Relaxed structures: Mo2Re2S5Te3

In Mo2Re2S5Te3, a fraction x of the Te atoms was replaced by Se. Every composition used one cell of 12 atoms with 3 of these sites, and the atoms and the lattice relaxed.

Mo2Re2S5Te3 (Pm), relaxed in rVV10:
{"group": "Pm", "cell": {"a": 5.779, "b": 3.299, "c": 13.381, "beta": 92.08}, "sites": [["Mo", "1a", 0.841, 0, 0.2447], ["Mo", "1b", 0.6634, 0.5, 0.7612], ["Re", "1a", 0.1072, 0, 0.7623], ["Re", "1b", 0.3897, 0.5, 0.2463], ["S", "1a", 0.2052, 0, 0.3492], ["S", "1a", 0.7954, 0, 0.6417], ["S", "1a", 0.8103, 0, 0.8832], ["S", "1b", 0.3126, 0.5, 0.8649], ["S", "1b", 0.6865, 0.5, 0.1273], ["Te", "1a", 0.1838, 0, 0.1016], ["Te", "1b", 0.2936, 0.5, 0.6169], ["Te", "1b", 0.7113, 0.5, 0.4008]]}

Mo2Re2S5Te3 (Pm), relaxed in HSE06+D3(BJ):
{"group": "Pm", "cell": {"a": 5.538, "b": 3.172, "c": 12.755, "beta": 91.87}, "sites": [["Mo", "1a", 0.8407, 0, 0.2453], ["Mo", "1b", 0.6663, 0.5, 0.7601], ["Re", "1a", 0.1152, 0, 0.7617], ["Re", "1b", 0.379, 0.5, 0.2477], ["S", "1a", 0.1999, 0, 0.3568], ["S", "1a", 0.8024, 0, 0.636], ["S", "1a", 0.8141, 0, 0.8862], ["S", "1b", 0.3196, 0.5, 0.8693], ["S", "1b", 0.681, 0.5, 0.1243], ["Te", "1a", 0.1789, 0, 0.0973], ["Te", "1b", 0.2989, 0.5, 0.6102], ["Te", "1b", 0.7039, 0.5, 0.405]]}

Mo2Re2S5Te2Se (Pm), relaxed in rVV10:
{"group": "Pm", "cell": {"a": 5.774, "b": 3.269, "c": 13.109, "beta": 91.13}, "sites": [["Mo", "1a", 0.8294, 0, 0.252], ["Mo", "1b", 0.6729, 0.5, 0.7576], ["Re", "1a", 0.1158, 0, 0.759], ["Re", "1b", 0.3825, 0.5, 0.2531], ["S", "1a", 0.1917, 0, 0.3586], ["S", "1a", 0.8091, 0, 0.6344], ["S", "1a", 0.8149, 0, 0.8828], ["S", "1b", 0.3185, 0.5, 0.8643], ["S", "1b", 0.6808, 0.5, 0.1298], ["Se", "1b", 0.6972, 0.5, 0.3915], ["Te", "1a", 0.1784, 0, 0.1057], ["Te", "1b", 0.309, 0.5, 0.6112]]}

Mo2Re2S5Te2Se (Pm), relaxed in HSE06+D3(BJ):
{"group": "Pm", "cell": {"a": 5.548, "b": 3.147, "c": 12.533, "beta": 90.92}, "sites": [["Mo", "1a", 0.8268, 0, 0.252], ["Mo", "1b", 0.6766, 0.5, 0.7574], ["Re", "1a", 0.1218, 0, 0.7592], ["Re", "1b", 0.3749, 0.5, 0.2537], ["S", "1a", 0.1853, 0, 0.3642], ["S", "1a", 0.8156, 0, 0.6295], ["S", "1a", 0.8182, 0, 0.8864], ["S", "1b", 0.3242, 0.5, 0.8688], ["S", "1b", 0.6762, 0.5, 0.1255], ["Se", "1b", 0.6913, 0.5, 0.3944], ["Te", "1a", 0.1744, 0, 0.1017], ["Te", "1b", 0.3146, 0.5, 0.6071]]}

Mo2Re2S5TeSe2 (Pm), relaxed in rVV10:
{"group": "Pm", "cell": {"a": 5.664, "b": 3.266, "c": 13.009, "beta": 90.86}, "sites": [["Mo", "1a", 0.8263, 0, 0.2395], ["Mo", "1b", 0.68, 0.5, 0.7592], ["Re", "1a", 0.1336, 0, 0.7601], ["Re", "1b", 0.3598, 0.5, 0.2403], ["S", "1a", 0.1803, 0, 0.3525], ["S", "1a", 0.8215, 0, 0.6351], ["S", "1a", 0.8263, 0, 0.8846], ["S", "1b", 0.3277, 0.5, 0.8711], ["S", "1b", 0.6713, 0.5, 0.1189], ["Se", "1a", 0.1721, 0, 0.1093], ["Se", "1b", 0.3198, 0.5, 0.6294], ["Te", "1b", 0.6812, 0.5, 0.4]]}

Mo2Re2S5TeSe2 (Pm), relaxed in HSE06+D3(BJ):
{"group": "Pm", "cell": {"a": 5.457, "b": 3.145, "c": 12.403, "beta": 90.76}, "sites": [["Mo", "1a", 0.8283, 0, 0.2406], ["Mo", "1b", 0.6814, 0.5, 0.7575], ["Re", "1a", 0.1352, 0, 0.7587], ["Re", "1b", 0.3546, 0.5, 0.2417], ["S", "1a", 0.1789, 0, 0.36], ["S", "1a", 0.8246, 0, 0.6286], ["S", "1a", 0.8269, 0, 0.8874], ["S", "1b", 0.3307, 0.5, 0.8742], ["S", "1b", 0.6697, 0.5, 0.1165], ["Se", "1a", 0.1708, 0, 0.1063], ["Se", "1b", 0.3213, 0.5, 0.6239], ["Te", "1b", 0.6778, 0.5, 0.4045]]}

Mo2Re2S5Se3 (Pm), relaxed in r2SCAN+D3(BJ):
{"group": "Pm", "cell": {"a": 5.592, "b": 3.181, "c": 12.591, "beta": 90.37}, "sites": [["Mo", "1a", 0.8176, 0, 0.2481], ["Mo", "1b", 0.6844, 0.5, 0.7544], ["Re", "1a", 0.1371, 0, 0.755], ["Re", "1b", 0.3605, 0.5, 0.2484], ["S", "1a", 0.1732, 0, 0.3626], ["S", "1a", 0.8279, 0, 0.6275], ["S", "1a", 0.8296, 0, 0.8823], ["S", "1b", 0.3304, 0.5, 0.8689], ["S", "1b", 0.6688, 0.5, 0.1222], ["Se", "1a", 0.1688, 0, 0.1171], ["Se", "1b", 0.3274, 0.5, 0.6238], ["Se", "1b", 0.6743, 0.5, 0.3897]]}

Mo2Re2S5Se3 (Pm), relaxed in rVV10:
{"group": "Pm", "cell": {"a": 5.671, "b": 3.229, "c": 12.711, "beta": 90.44}, "sites": [["Mo", "1a", 0.8181, 0, 0.2479], ["Mo", "1b", 0.6841, 0.5, 0.7547], ["Re", "1a", 0.1364, 0, 0.7554], ["Re", "1b", 0.3612, 0.5, 0.2484], ["S", "1a", 0.1739, 0, 0.3633], ["S", "1a", 0.8269, 0, 0.6268], ["S", "1a", 0.8289, 0, 0.8837], ["S", "1b", 0.3303, 0.5, 0.8698], ["S", "1b", 0.6691, 0.5, 0.1212], ["Se", "1a", 0.1687, 0, 0.1151], ["Se", "1b", 0.3268, 0.5, 0.6221], ["Se", "1b", 0.6756, 0.5, 0.3916]]}

Mo2Re2S5Se3 (Pm), relaxed in HSE06+D3(BJ):
{"group": "Pm", "cell": {"a": 5.474, "b": 3.114, "c": 12.164, "beta": 90.4}, "sites": [["Mo", "1a", 0.8179, 0, 0.2482], ["Mo", "1b", 0.6855, 0.5, 0.7541], ["Re", "1a", 0.1377, 0, 0.7551], ["Re", "1b", 0.3582, 0.5, 0.2488], ["S", "1a", 0.1716, 0, 0.3683], ["S", "1a", 0.8292, 0, 0.6219], ["S", "1a", 0.83, 0, 0.8871], ["S", "1b", 0.333, 0.5, 0.8734], ["S", "1b", 0.6675, 0.5, 0.1176], ["Se", "1a", 0.1672, 0, 0.1122], ["Se", "1b", 0.3285, 0.5, 0.6186], ["Se", "1b", 0.6737, 0.5, 0.3947]]}
